Computed properties of MgCd3STe3 (Amm2)

MgCd3STe3 was derived from MgZn3STe3 (Amm2; itself made from ZnTe by substitution) by replacing Zn by Cd.

How was it computed?
Our DFT code relaxed the cell in r2SCAN, with our DFT code's soft PAW datasets, plane waves to 500 eV, Gaussian smearing of 0.02 eV. A copy was also relaxed with the hybrid HSE06 (VASP) and PBEsol (our DFT code).

Computing times, on virtual CPUs of a shared AMD EPYC server
Method | k-points | One run
r2SCAN (our DFT code) | 6×4×4 | 92 s on 1 CPU
PBEsol (our DFT code) | 6×4×4 | 50 s on 1 CPU
LAK (VASP) | 6×4×4 | not given
PBEsol0 (VASP) | 3×2×2 | not given
HSE06 (VASP) | 4×2×2 | not given
One run is the wall time to compute the 8-atom cell from scratch, at fixed geometry with those k-points, plus any analysis of its bands, orbitals and charges, which differs between methods. Semilocal runs correct the energies, forces and stresses of HSE06 (VASP) for a coarse k-mesh, and a single run's time leaves them out.

Spin-orbit coupling is left out of the properties listed below, though the crystal holds Te. The formation energy's elemental references include the S8 molecule. The HSE06 k-mesh is coarse, which can put its gap about 0.1 eV off.

Where are the atoms?
The crystal is orthorhombic (Amm2). Its primitive cell in extended XYZ format, in Å:
8
Lattice="4.5048 0 0 0 4.5033 6.3452 0 -4.5033 6.3452" pbc="T T T"
Mg 0 0 3.166
S 2.252 0 7.954
Cd 0 0 9.34
Cd 2.252 -2.098 6.44
Cd 2.252 2.098 6.44
Te 0 -2.247 4.742
Te 0 2.247 4.742
Te 2.252 0 1.594

Mg has 4 Te at 2.74 to 2.75 Å.

What is known of its stability?
At 0 K, r2SCAN finds no imaginary vibration at the zone centre.

What does the calculation predict?
Property | Method and value
Band gap (eV) | r2SCAN gives 1.05, HSE06 gives 1.46, PBEsol gives 0.54
Formation energy (eV/atom) | r2SCAN gives −0.724, HSE06 gives −0.709, PBEsol gives −0.527
Volume per atom (Å³) | r2SCAN gives 32.18, HSE06 gives 32.30, PBEsol gives 31.34
Bulk modulus (GPa) | PBEsol gives 43
Harmonic-mean electron mass (m_e) | r2SCAN gives 0.132, PBEsol gives 0.084
Harmonic-mean hole mass (m_e) | r2SCAN gives 0.29, PBEsol gives 0.21

In r2SCAN the gap is direct; the valence edge is mainly Te p; the conduction edge is mainly Cd s. The hybrid PBEsol0 in the program VASP disagrees on the band gap, giving 2.03 eV.